Relaxed structures: Cd2Si2P3Sb

In Cd2Si2P3Sb, every Cd atom was replaced by Mg or Zn. Each began in the structure of Cd2Si2P3Sb, and the atoms and the lattice relaxed within its symmetry.

Mg2Si2P3Sb (C2), relaxed in PBEsol:
{"group": "C2", "cell": {"a": 11.801, "b": 5.841, "c": 5.969, "beta": 118.42}, "sites": [["Mg", "4c", 0.1407, 0.0165, 0.8677], ["P", "2b", 0, 0.2741, 0.5], ["P", "4c", 0.2495, 0.2336, 0.2969], ["Sb", "2a", 0, 0.7141, 0], ["Si", "4c", 0.1308, 0.4755, 0.396]]}

Zn2Si2P3Sb (C2), relaxed in r2SCAN:
{"group": "C2", "cell": {"a": 12.069, "b": 5.527, "c": 5.573, "beta": 116.51}, "sites": [["P", "2b", 0, 0.2531, 0.5], ["P", "4c", 0.2499, 0.2377, 0.2689], ["Sb", "2a", 0, 0.7366, 0], ["Si", "4c", 0.131, 0.4743, 0.3975], ["Zn", "4c", 0.1342, 0.0129, 0.8625]]}

Zn2Si2P3Sb (C2), held on the lattice of Cd2Si2P3Sb, relaxed in r2SCAN:
{"group": "C2", "cell": {"a": 12.178, "b": 5.809, "c": 5.923, "beta": 117.39}, "sites": [["P", "2b", 0, 0.259, 0.5], ["P", "4c", 0.2497, 0.2381, 0.2752], ["Sb", "2a", 0, 0.7299, 0], ["Si", "4c", 0.1317, 0.4761, 0.3977], ["Zn", "4c", 0.1312, 0.0111, 0.8592]]}

Zn2Si2P3Sb (C2), held on the lattice of Cd2Si2P3Sb, relaxed in PBEsol:
{"group": "C2", "cell": {"a": 12.16, "b": 5.759, "c": 5.866, "beta": 117.19}, "sites": [["P", "2b", 0, 0.2554, 0.5], ["P", "4c", 0.2497, 0.2378, 0.2718], ["Sb", "2a", 0, 0.7328, 0], ["Si", "4c", 0.1314, 0.4756, 0.3976], ["Zn", "4c", 0.1324, 0.0123, 0.8603]]}
